VRuIr2O8 (Immm)

This crystal was derived from RuIrO4 (Cmmm) by replacing 50% of the Ru by V in an ordered pattern.

How was it computed?
The geometry is from r2SCAN (our DFT code, 500 eV cutoff) under symmetry constraints. Values from the hybrid HSE06 (our DFT code) follow a separate relaxation.

Computing times, on virtual CPUs of a shared AMD EPYC server
Method | k-points | One run
r2SCAN (our DFT code) | 7×7×7 | 2.5 min on 1 CPU
revTPSS (VASP) | 7×7×7 | not given
MN15-L (VASP) | 7×7×7 | not given
HSE12s (VASP) | 4×4×4 | not given
HSE06 (our DFT code) | 7×7×7 | 64 s on 12 CPUs
One run is the wall time to compute the 12-atom cell from scratch, at fixed geometry with those k-points, plus any analysis of its bands, orbitals and charges, which differs between methods.

r2SCAN tends to overstate a metal's moments. HSE06 tends to make a metal's bands too wide and its moments too large, so a GGA is often nearer to measurement. The density of states is a broadened average over interpolated bands, and can be 20% or more from the value at the Fermi level itself. Bulk VRuIr2O8 was computed with parallel spins. At its relaxed geometry under PBEsol, the lower of two antiparallel starts ends within 15 meV per magnetic atom, so the true order is left open. That test may not hold for r2SCAN, which finds much larger moments.

Where are the atoms?
The crystal is orthorhombic (Immm). Its primitive cell in extended XYZ format, in Å:
12
Lattice="-3.1823 3.1731 -3.0921 3.1823 -3.1731 -3.0921 -3.1823 -3.1731 -3.0921" pbc="T T T"
O -1.957 -3.173 -7.764
O -1.957 -3.173 -4.605
O -1.225 0 -4.671
O -1.225 0 -1.513
O -3.182 -1.237 -6.184
O -3.182 -1.252 -3.092
O 0 -1.936 -3.092
O -3.182 1.252 -3.092
V 0 0 0
Ru 0 0 -3.092
Ir -3.182 0 -4.636
Ir 0 -3.173 -4.64

What does the calculation predict?
Formation energy (eV/atom): r2SCAN gives −1.419, HSE06 gives −1.291
Spin moment per atom (μB): r2SCAN gives 0.12, HSE06 gives 0.08
Volume per atom (Å³): r2SCAN gives 10.41, HSE06 gives 10.30
Density of states within 0.4 eV of E_F (states/eV per atom): r2SCAN gives 0.43, HSE06 gives 0.14

It has no band gap in r2SCAN. It has none in HSE06 either. PBEsol+SOC in the program VASP disagrees on the density of states within 0.4 eV of E_F, giving 0.55 states/eV per atom. The hybrid HSE12s in our DFT code has no result, as its electronic state failed the program's own checks. The hybrid HSE06 in the program VASP has no result, as it failed a test of convergence.

What is known of its stability?
At 0 K, r2SCAN finds no imaginary vibration at the zone centre, though HSE06 finds it unstable, with imaginary vibration at the zone centre (down to 1276i cm⁻¹).